Relaxed structures: CaYIr2Ga

One point defect at a time was put into CaYIr2Ga: Ga vacancy; Ca-on-Y antisite; Ir vacancy. The perfect cell has 35 atoms. Its lattice was held, and the atoms relaxed.

CaYIr2Ga (C2), relaxed in r2SCAN:
{"group": "C2", "cell": {"a": 7.043, "b": 8.648, "c": 4.041, "beta": 125.01}, "sites": [["Ca", "2a", 0, 0.0009, 0], ["Ga", "2b", 0, 0.7053, 0.5], ["Ir", "4c", 0.2302, 0.2078, 0.7307], ["Y", "2a", 0, 0.4056, 0]]}

CaYIr2Ga (C2), relaxed in PBEsol:
{"group": "C2", "cell": {"a": 6.994, "b": 8.566, "c": 4.028, "beta": 125.16}, "sites": [["Ca", "2a", 0, 0.9995, 0], ["Ga", "2b", 0, 0.2946, 0.5], ["Ir", "4c", 0.23, 0.7926, 0.7296], ["Y", "2a", 0, 0.5933, 0]]}

A neutral Ga vacancy in CaYIr2Ga (C2), 35-atom cell, relaxed in r2SCAN:
{"group": "C2", "cell": {"a": 17.771, "b": 8.648, "c": 9.929, "beta": 112.37}, "sites": [["Ca", "2a", 0, 0.429, 0], ["Ca", "4c", 0.0699, 0.9366, 0.711], ["Ca", "4c", 0.1419, 0.4267, 0.43], ["Ca", "4c", 0.2138, 0.9292, 0.1428], ["Ga", "4c", 0.0707, 0.7227, 0.2142], ["Ga", "4c", 0.1461, 0.2207, 0.9355], ["Ga", "4c", 0.2124, 0.7227, 0.641], ["Ir", "4c", 0.0043, 0.2202, 0.2274], ["Ir", "4c", 0.0631, 0.7192, 0.4675], ["Ir", "4c", 0.0776, 0.7212, 0.9593], ["Ir", "4c", 0.1404, 0.224, 0.1869], ["Ir", "4c", 0.1599, 0.2196, 0.6913], ["Ir", "4c", 0.2038, 0.7204, 0.8916], ["Ir", "4c", 0.2181, 0.7251, 0.3919], ["Y", "2a", 0, 0.0233, 0], ["Y", "4c", 0.0714, 0.5111, 0.7148], ["Y", "4c", 0.1418, 0.0253, 0.4299], ["Y", "4c", 0.215, 0.5217, 0.1438]]}

A neutral Ga vacancy in CaYIr2Ga (C2), 35-atom cell, relaxed in PBEsol:
{"group": "C2", "cell": {"a": 17.619, "b": 8.566, "c": 9.878, "beta": 112.15}, "sites": [["Ca", "2a", 0, 0.4286, 0], ["Ca", "4c", 0.0696, 0.936, 0.7102], ["Ca", "4c", 0.1417, 0.4271, 0.4301], ["Ca", "4c", 0.2142, 0.9291, 0.1432], ["Ga", "4c", 0.071, 0.7226, 0.2139], ["Ga", "4c", 0.1459, 0.2206, 0.9356], ["Ga", "4c", 0.2127, 0.7225, 0.6412], ["Ir", "4c", 0.0038, 0.2207, 0.2302], ["Ir", "4c", 0.0636, 0.7195, 0.4672], ["Ir", "4c", 0.0775, 0.7216, 0.9595], ["Ir", "4c", 0.1398, 0.2241, 0.1872], ["Ir", "4c", 0.1577, 0.22, 0.6896], ["Ir", "4c", 0.2041, 0.721, 0.8916], ["Ir", "4c", 0.2187, 0.7252, 0.3919], ["Y", "2a", 0, 0.0232, 0], ["Y", "4c", 0.0712, 0.5111, 0.7143], ["Y", "4c", 0.142, 0.024, 0.4299], ["Y", "4c", 0.2154, 0.5215, 0.1443]]}

A neutral Ca-on-Y antisite in CaYIr2Ga (C2), 35-atom cell, relaxed in r2SCAN (doubtful: the result may have an error that comes from the set-up or the analysis):
{"group": "C2", "cell": {"a": 17.771, "b": 8.648, "c": 9.929, "beta": 112.37}, "sites": [["Ca", "2a", 0, 0.5896, 0], ["Ca", "2a", 0, 0.9956, 0], ["Ca", "4c", 0.0714, 0.4995, 0.7173], ["Ca", "4c", 0.1434, 0.0013, 0.4306], ["Ca", "4c", 0.2125, 0.4998, 0.1412], ["Ga", "2b", 0, 0.7933, 0.5], ["Ga", "4c", 0.0711, 0.2916, 0.2138], ["Ga", "4c", 0.1417, 0.796, 0.9291], ["Ga", "4c", 0.2142, 0.2951, 0.643], ["Ir", "4c", 0.0076, 0.7974, 0.2511], ["Ir", "4c", 0.0656, 0.2946, 0.467], ["Ir", "4c", 0.0777, 0.2832, 0.9616], ["Ir", "4c", 0.1375, 0.797, 0.1857], ["Ir", "4c", 0.1496, 0.7922, 0.6773], ["Ir", "4c", 0.2095, 0.2921, 0.8963], ["Ir", "4c", 0.2203, 0.294, 0.3899], ["Y", "4c", 0.0712, 0.0938, 0.7147], ["Y", "4c", 0.1426, 0.5943, 0.4295], ["Y", "4c", 0.214, 0.093, 0.1428]]}

A neutral Ca-on-Y antisite in CaYIr2Ga (C2), 35-atom cell, relaxed in PBEsol (doubtful: the result may have an error that comes from the set-up or the analysis):
{"group": "C2", "cell": {"a": 17.619, "b": 8.566, "c": 9.878, "beta": 112.15}, "sites": [["Ca", "2a", 0, 0.5892, 0], ["Ca", "2a", 0, 0.9957, 0], ["Ca", "4c", 0.0714, 0.5, 0.7174], ["Ca", "4c", 0.1434, 0.0015, 0.4305], ["Ca", "4c", 0.2125, 0.5002, 0.1412], ["Ga", "2b", 0, 0.7931, 0.5], ["Ga", "4c", 0.071, 0.2911, 0.2136], ["Ga", "4c", 0.1416, 0.7963, 0.9292], ["Ga", "4c", 0.214, 0.295, 0.6427], ["Ir", "4c", 0.0075, 0.7976, 0.2512], ["Ir", "4c", 0.0654, 0.2951, 0.4668], ["Ir", "4c", 0.0779, 0.2832, 0.9614], ["Ir", "4c", 0.1377, 0.7972, 0.1857], ["Ir", "4c", 0.1495, 0.7928, 0.6773], ["Ir", "4c", 0.2093, 0.2924, 0.8963], ["Ir", "4c", 0.2202, 0.2945, 0.3897], ["Y", "4c", 0.0712, 0.0927, 0.7144], ["Y", "4c", 0.1427, 0.5934, 0.4295], ["Y", "4c", 0.2142, 0.0921, 0.1431]]}

A neutral Ir vacancy in CaYIr2Ga (C2), 35-atom cell, relaxed in r2SCAN (doubtful: the result may have an error that comes from the set-up or the analysis):
34
Lattice="0 0 -8.6484 2.0205 8.6528 4.3242 8.0819 -5.7685 0" pbc="T T T"
Ca 0.006 0.003 -8.624
Y 6.056 -2.823 -7.849
Ir 8.075 -1.451 -6.193
Ir 4.098 -1.592 -6.138
Ga 2.058 -0.091 -6.059
Ga 6.025 0.033 -6.099
Ir 3.953 1.533 -6.121
Ca 6.137 -2.893 -4.389
Ca 1.951 2.884 -4.387
Ca 6.068 2.89 -4.336
Y 4.019 0.008 -3.513
Y 8.073 0.012 -3.493
Y 4.057 5.767 -3.489
Ga 8.083 -2.868 -1.766
Ir 6.043 -1.363 -1.816
Ir 2.029 -1.326 -1.789
Ir 6 1.296 -1.809
Ir 1.999 1.374 -1.793
Ga 4.039 2.899 -1.786
Ir 6.122 4.387 -1.791
Ir 2.036 4.457 -1.822
Ir 2.016 7.174 -1.774
Ga 8.038 2.796 -1.734
Ca 4.014 0.024 -0.008
Ca 8.061 -0.004 -0.033
Ca 4.073 5.761 -0.019
Y 6.08 2.904 0.84
Y 2.028 2.958 0.807
Y 2.02 8.553 0.912
Ir 8.097 1.537 2.548
Ir 4.052 4.208 2.523
Ir 8.11 4.225 2.526
Ga 6.066 5.748 2.537
Ga 2.055 5.762 2.557

A neutral Ir vacancy in CaYIr2Ga (C2), 35-atom cell, relaxed in PBEsol (doubtful: the result may have an error that comes from the set-up or the analysis):
34
Lattice="0 0 -8.5661 2.0139 8.5764 4.283 8.0556 -5.7176 0" pbc="T T T"
Ca 0.006 0.009 -8.533
Y 6.033 -2.798 -7.783
Ir 4.079 -1.575 -6.073
Ir 8.047 -1.464 -6.128
Ir 3.944 1.525 -6.057
Ga 2.036 -0.075 -6.002
Ga 6.01 0.032 -6.041
Ca 6.115 -2.868 -4.339
Ca 1.943 2.857 -4.337
Ca 6.05 2.865 -4.29
Y 4.008 0.007 -3.49
Y 8.046 0.011 -3.475
Y 4.044 5.716 -3.469
Ir 2.019 -1.309 -1.769
Ir 6.027 -1.343 -1.794
Ir 5.989 1.287 -1.788
Ir 1.993 1.353 -1.773
Ga 4.026 2.872 -1.771
Ir 2.026 4.417 -1.798
Ir 6.097 4.357 -1.771
Ir 2.01 7.09 -1.755
Ga 8.056 -2.843 -1.748
Ga 8.028 2.789 -1.719
Ca 4.003 0.024 -0.003
Ca 8.034 -0.001 -0.025
Ca 4.059 5.71 -0.013
Y 2.022 2.928 0.788
Y 6.058 2.875 0.817
Y 2.015 8.481 0.887
Ir 8.074 1.526 2.523
Ir 4.039 4.167 2.504
Ir 8.083 4.18 2.507
Ga 2.045 5.706 2.53
Ga 6.047 5.7 2.512
